Crystal record: Ag2Cu4Al (R3m)

The starting structure is that of Cu (Fm-3m), with 1/7 of the Cu replaced by Al and 2/7 of the Cu replaced by Ag in one ordered arrangement.

Method
We optimised the atoms and lattice with plane-wave r2SCAN in our DFT code, keeping the symmetry. For comparison we relaxed it with PBEsol (our DFT code) and the machine-learned potential PET-OMat-S.

Computing times, on virtual CPUs of a shared AMD EPYC server
Method | k-points | One run
r2SCAN (our DFT code) | 16×16×16 | 2.2 min on 4 CPUs
r2SCAN (VASP) | 16×16×16 | not given
PBEsol (our DFT code) | 16×16×16 | 2.3 min on 2 CPUs
r2SCAN+D3(BJ)-ATM (our DFT code) | 16×16×16 | 3.2 min on 4 CPUs
mBEEF (VASP) | 16×16×16 | not given
PET-OMat-S | n/a | under 1 s on 1 CPU
One run is the wall time to compute the 7-atom cell from scratch, at fixed geometry with those k-points, plus any analysis of its bands, orbitals and charges, which differs between methods.

The density of states is a broadened average over interpolated bands, and can be 20% or more from the value at the Fermi level itself.

Properties
Formation energy (eV/atom): r2SCAN gives 0.078, PBEsol gives 0.062, PET-OMat-S gives 0.060
Volume per atom (Å³): r2SCAN gives 13.81, PBEsol gives 13.57, PET-OMat-S gives 14.19
Bulk modulus (GPa): PET-OMat-S gives 113
Density of states at E_F (states/eV per atom): r2SCAN gives 0.29, PBEsol gives 0.30
Highest phonon at Γ (cm⁻¹): PBEsol gives 298, PET-OMat-S gives 288

It has no band gap in r2SCAN.

Stability
At 0 K, PBEsol finds no imaginary vibration at the zone centre. In r2SCAN it is unstable against its elements.

Structure
The crystal is trigonal (R3m). Its primitive cell in extended XYZ format, in Å:
7
Lattice="-2.7378 0 0 1.3689 -2.371 0 1.3689 0.7903 14.891" pbc="T T T"
Al 0 0 6.282
Cu 0 -1.581 14.714
Cu 0 0 12.78
Cu 1.369 -0.79 10.842
Cu -1.369 -0.79 4.286
Ag 0 -1.581 8.613
Ag 0 -1.581 2.048